Relaxed structures: Cu2GeSe3

Films of Cu2GeSe3 with (010) faces were cut to different thicknesses. Each has the bulk's composition, and bare surfaces. Indices refer to the conventional cell of the ordered crystal (Imm2). The in-plane lattice was held at the bulk's, and all atoms relaxed.

The (010) surface of Cu2GeSe3 (Imm2), 5.8 Å film, relaxed in r2SCAN (VASP):
6
Lattice="3.986 0 0 0 5.5397 0 0 0 17.0042" pbc="T T F"
Se 0 5.514 6.441
Cu 1.993 4.434 7.037
Ge 0 1.098 8.502
Se 1.993 2.617 8.502
Cu 1.993 4.434 9.967
Se 0 5.514 10.563

The (010) surface of Cu2GeSe3 (Imm2), 5.8 Å film, relaxed in PBEsol (GPAW):
6
Lattice="3.9831 0 0 0 5.4929 0 0 0 17.0042" pbc="T T F"
Se 0 5.454 6.426
Cu 1.992 4.413 7.05
Ge 0 1.082 8.502
Se 1.992 2.595 8.502
Cu 1.992 4.413 9.954
Se 0 5.454 10.578

The (010) surface of Cu2GeSe3 (Imm2), 11.7 Å film, relaxed in r2SCAN (VASP):
12
Lattice="3.986 0 0 0 5.5397 0 0 0 22.8374" pbc="T T F"
Se 0 0.018 6.431
Cu 1.993 4.503 7.054
Ge 0 1.197 8.45
Se 1.993 2.704 8.523
Cu 1.993 4.171 10.455
Se 0 5.477 10.479
Cu 0 1.401 12.383
Se 1.993 2.707 12.358
Se 0 5.474 14.314
Ge 1.993 3.967 14.388
Cu 0 1.733 15.783
Se 1.993 2.788 16.406

The (010) surface of Cu2GeSe3 (Imm2), 11.7 Å film, relaxed in PBEsol (GPAW):
12
Lattice="3.9831 0 0 0 5.4929 0 0 0 22.8374" pbc="T T F"
Se 0 0.011 6.439
Cu 1.992 4.496 7.093
Ge 0 1.186 8.472
Se 1.992 2.687 8.54
Cu 1.992 4.13 10.453
Se 0 5.408 10.509
Se 1.992 2.661 12.328
Cu 0 1.384 12.385
Se 0 5.434 14.297
Ge 1.992 3.932 14.365
Cu 0 1.749 15.744
Se 1.992 2.758 16.399

The (010) surface of Cu2GeSe3 (Imm2), 17.5 Å film, relaxed in r2SCAN (VASP):
18
Lattice="3.986 0 0 0 5.5397 0 0 0 28.6706" pbc="T T F"
Se 0 0.036 6.421
Cu 1.993 4.522 7.048
Ge 0 1.212 8.441
Se 1.993 2.718 8.512
Cu 1.993 4.187 10.44
Se 0 5.493 10.47
Se 1.993 2.731 12.347
Cu 0 1.418 12.37
Se 0 0.008 14.335
Ge 1.993 4.032 14.335
Cu 0 1.418 16.301
Se 1.993 2.731 16.324
Cu 1.993 4.187 18.231
Se 0 5.493 18.201
Ge 0 1.212 20.229
Se 1.993 2.718 20.158
Cu 1.993 4.522 21.623
Se 0 0.036 22.25

The (010) surface of Cu2GeSe3 (Imm2), 17.5 Å film, relaxed in PBEsol (GPAW):
18
Lattice="3.9831 0 0 0 5.4929 0 0 0 28.6706" pbc="T T F"
Se 0 0.024 6.433
Cu 1.992 4.508 7.091
Ge 0 1.2 8.466
Se 1.992 2.699 8.538
Cu 1.992 4.15 10.442
Se 0 5.427 10.506
Se 1.992 2.695 12.334
Cu 0 1.409 12.374
Se 0 0.03 14.335
Ge 1.992 4.005 14.335
Cu 0 1.409 16.296
Se 1.992 2.695 16.337
Cu 1.992 4.15 18.229
Se 0 5.427 18.165
Se 1.992 2.699 20.132
Ge 0 1.2 20.205
Cu 1.992 4.508 21.58
Se 0 0.024 22.238
